Relaxed structures: LaAlSi

One point defect at a time was put into LaAlSi: Al vacancy; Si-on-Al antisite. The perfect cell has 30 atoms. Its lattice was held, and the atoms relaxed.

A neutral Al vacancy in LaAlSi (I41md), 30-atom cell, relaxed in PBE (VASP):
29
Lattice="4.3242 0 -8.6484 -8.6484 0 -4.3242 2.1621 7.3403 6.4863" pbc="T T T"
Si -2.183 0.596 -8.667
Si 2.176 0.597 -8.65
Al -2.151 3.054 -8.615
La 4.324 1.804 -6.551
La -4.312 1.829 -6.485
La -0.012 1.829 -6.488
Si -2.162 4.323 -6.486
Si 2.164 4.287 -6.485
Al -2.173 3.054 -4.357
La -4.304 5.538 -4.369
La -0.025 5.525 -4.379
Si -6.5 0.597 -4.322
Si -2.141 0.596 -4.306
Si 2.162 0.604 -4.324
Al 2.162 3.061 -4.324
La 4.349 5.525 -4.27
La -4.324 1.856 -2.162
Si -6.491 4.271 -2.157
Si -2.158 4.271 -2.167
Si 2.16 4.287 -2.163
Al -2.176 6.714 -2.165
Al 2.155 6.754 -2.187
La 0 1.804 -2.097
Al -2.217 3.048 0.006
Al 2.217 3.048 -0.006
La -4.345 5.538 0.045
La 0 5.494 0
Al 2.176 6.714 2.165
Al -2.155 6.754 2.187

A neutral Si-on-Al antisite in LaAlSi (I41md), 30-atom cell, relaxed in PBE (VASP):
30
Lattice="4.3242 0 -8.6484 -8.6484 0 -4.3242 2.1621 7.3403 6.4863" pbc="T T T"
Si -2.167 0.609 -8.642
Si 2.175 0.592 -8.648
Al -2.179 3.067 -8.646
La -4.328 1.844 -6.476
La 0.004 1.844 -6.497
La 4.322 1.791 -6.508
Si -2.162 4.321 -6.486
Si 2.166 4.273 -6.486
Si -2.162 6.732 -6.486
Si -6.499 0.592 -4.324
Si -2.157 0.609 -4.331
Si 2.162 0.606 -4.324
Al -2.145 3.067 -4.326
Al 2.162 3.067 -4.324
La -4.291 5.521 -4.343
La -0.025 5.534 -4.341
La 4.349 5.534 -4.308
La -4.324 1.834 -2.162
Si -6.494 4.277 -2.161
Si -2.155 4.277 -2.163
Si 2.158 4.273 -2.163
Al 2.159 6.728 -2.161
La 0.002 1.791 -2.14
Al -2.166 6.729 -2.098
Al -2.164 3.054 -0.001
Al 2.164 3.054 0.001
La -4.357 5.521 0.019
La 0 5.502 0
Al 2.166 6.729 2.098
Al -2.159 6.728 2.161
